Relaxed structures: TaP

In TaP, every Ta atom was replaced by Nb, Mo or W. Each began in the structure of TaP, and the atoms and the lattice relaxed within its symmetry.

MoP (I41md), held on the lattice of TaP, relaxed in r2SCAN (VASP):
{"group": "I4_1md", "cell": {"a": 3.323, "c": 11.414}, "sites": [["Mo", "4a", 0, 0, 0.2512], ["P", "4a", 0, 0, 0.8328]]}
